Relaxed structures: Ba2NH

In Ba2NH, a fraction x of the Ba atoms was replaced by Sr. Every composition used one cell of 12 atoms with 6 of these sites, and the atoms and the lattice relaxed.

Ba2NH (P-3m1), relaxed in HSE06:
{"group": "P-3m1", "cell": {"a": 3.914, "c": 6.953}, "sites": [["Ba", "2d", "1/3", "2/3", 0.2178], ["H", "1b", 0, 0, 0.5], ["N", "1a", 0, 0, 0]]}

Ba4Sr2N3H3 (C2/m), relaxed in HSE06:
{"group": "C2/m", "cell": {"a": 6.644, "b": 11.609, "c": 6.797, "beta": 90.83}, "sites": [["Ba", "8j", 0.1664, 0.1658, 0.7787], ["H", "2c", 0, 0, 0.5], ["H", "4h", 0, 0.3547, 0.5], ["N", "2a", 0, 0, 0], ["N", "4g", 0, 0.3393, 0], ["Sr", "4i", 0.1624, 0.5, 0.7933]]}

Ba4Sr2N3H3 (C2/m), relaxed in r2SCAN:
{"group": "C2/m", "cell": {"a": 6.64, "b": 11.627, "c": 6.781, "beta": 90.86}, "sites": [["Ba", "8j", 0.1665, 0.1659, 0.7765], ["H", "2c", 0, 0, 0.5], ["H", "4h", 0, 0.3559, 0.5], ["N", "2a", 0, 0, 0], ["N", "4g", 0, 0.3399, 0], ["Sr", "4i", 0.1627, 0.5, 0.791]]}

Ba2Sr4N3H3 (C2/m), relaxed in PBEsol:
{"group": "C2/m", "cell": {"a": 6.471, "b": 11.257, "c": 6.539, "beta": 90.78}, "sites": [["Ba", "4i", 0.1651, 0.5, 0.771], ["H", "2c", 0, 0, 0.5], ["H", "4h", 0, 0.3094, 0.5], ["N", "2a", 0, 0, 0], ["N", "4g", 0, 0.3287, 0], ["Sr", "8j", 0.1643, 0.1674, 0.786]]}

Ba2Sr4N3H3 (C2/m), relaxed in r2SCAN:
{"group": "C2/m", "cell": {"a": 6.545, "b": 11.394, "c": 6.656, "beta": 91.03}, "sites": [["Ba", "4i", 0.1649, 0.5, 0.7733], ["H", "2c", 0, 0, 0.5], ["H", "4h", 0, 0.3081, 0.5], ["N", "2a", 0, 0, 0], ["N", "4g", 0, 0.3283, 0], ["Sr", "8j", 0.1634, 0.1676, 0.789]]}

BaSr5N3H3 (P31m), relaxed in HSE06:
{"group": "P31m", "cell": {"a": 6.502, "c": 6.618}, "sites": [["Ba", "1a", 0, 0, 0.2232], ["H", "3c", 0, 0.3614, 0.5021], ["N", "3c", 0, 0.3371, 0.9968], ["Sr", "2b", "1/3", "2/3", 0.2082], ["Sr", "3c", 0, 0.6642, 0.788]]}

BaSr5N3H3 (P31m), relaxed in PBEsol:
{"group": "P31m", "cell": {"a": 6.432, "c": 6.495}, "sites": [["Ba", "1a", 0, 0, 0.2273], ["H", "3c", 0, 0.3608, 0.5023], ["N", "3c", 0, 0.3371, 0.9967], ["Sr", "2b", "1/3", "2/3", 0.2129], ["Sr", "3c", 0, 0.665, 0.7833]]}

BaSr5N3H3 (P31m), relaxed in r2SCAN:
{"group": "P31m", "cell": {"a": 6.504, "c": 6.603}, "sites": [["Ba", "1a", 0, 0, 0.2252], ["H", "3c", 0, 0.3624, 0.5022], ["N", "3c", 0, 0.3374, 0.9966], ["Sr", "2b", "1/3", "2/3", 0.2102], ["Sr", "3c", 0, 0.6645, 0.786]]}

Sr2NH (P-3m1), relaxed in HSE06:
{"group": "P-3m1", "cell": {"a": 3.721, "c": 6.572}, "sites": [["H", "1b", 0, 0, 0.5], ["N", "1a", 0, 0, 0], ["Sr", "2d", "1/3", "2/3", 0.7893]]}

Sr2NH (P-3m1), relaxed in PBEsol:
{"group": "P-3m1", "cell": {"a": 3.683, "c": 6.457}, "sites": [["H", "1b", 0, 0, 0.5], ["N", "1a", 0, 0, 0], ["Sr", "2d", "1/3", "2/3", 0.215]]}
